Mg3LaAl8 (P3m1)

The starting structure is a calculated one from the Alexandria database (agm006020602).

Structure relaxed by r2SCAN in our DFT code. Relaxed separately: PBEsol (our DFT code), the machine-learned potential PET-OMat-S and the hybrid HISS (our DFT code).

Computing times, on virtual CPUs of a shared AMD EPYC server
Method | k-points | One run
r2SCAN (our DFT code) | 7×7×4 | 58 s on 1 CPU
r2SCAN (VASP) | 7×7×4 | not given
PBEsol (our DFT code) | 7×7×4 | 31 s on 1 CPU
r2SCAN+SOC (our DFT code) | 7×7×4 | 2.1 min on 1 CPU
HISS (our DFT code) | 7×7×4 | 66 s on 6 CPUs
HSE06 (our DFT code) | 7×7×4 | 60 s on 6 CPUs
PET-OMat-S | n/a | under 1 s on 1 CPU
One run is the wall time to compute the 12-atom cell from scratch, at fixed geometry with those k-points, plus any analysis of its bands, orbitals and charges, which differs between methods.

HISS tends to make a metal's bands too wide and its moments too large, so a GGA is often nearer to measurement. HISS is a doubly range-separated hybrid on PBE, with exact exchange only at middle range. The density of states is a broadened average over interpolated bands, and can be 20% or more from the value at the Fermi level itself.

{"space_group": "P3m1 (No. 156)", "abc_angstrom": [5.556, 5.556, 8.762], "angles": [90, 90, 120], "sites": [["Mg", "1a", 0, 0, 0.621], ["Mg", "1c", 0.6667, 0.3333, 0.5013], ["Mg", "1c", 0.6667, 0.3333, 0.1425], ["Al", "1b", 0.3333, 0.6667, 0.5577], ["Al", "1b", 0.3333, 0.6667, 0.0644], ["Al", "3d", 0.504, 0.0081, 0.808], ["Al", "3d", 0.162, 0.3241, 0.3195], ["La", "1a", 0, 0, 0.0006]]}

At 0 K, PBEsol finds no imaginary vibration at the zone centre.

Formation energy (eV/atom): r2SCAN gives −0.148, PBEsol gives −0.144, PET-OMat-S gives −0.168
Bulk modulus (GPa): PBEsol gives 65, PET-OMat-S gives 65, HISS gives 67
Density of states within 0.4 eV of E_F (states/eV per atom): r2SCAN gives 0.39, PBEsol gives 0.42, HISS gives 0.32
Shear modulus (GPa): PBEsol gives 34, PET-OMat-S gives 22, HISS gives 36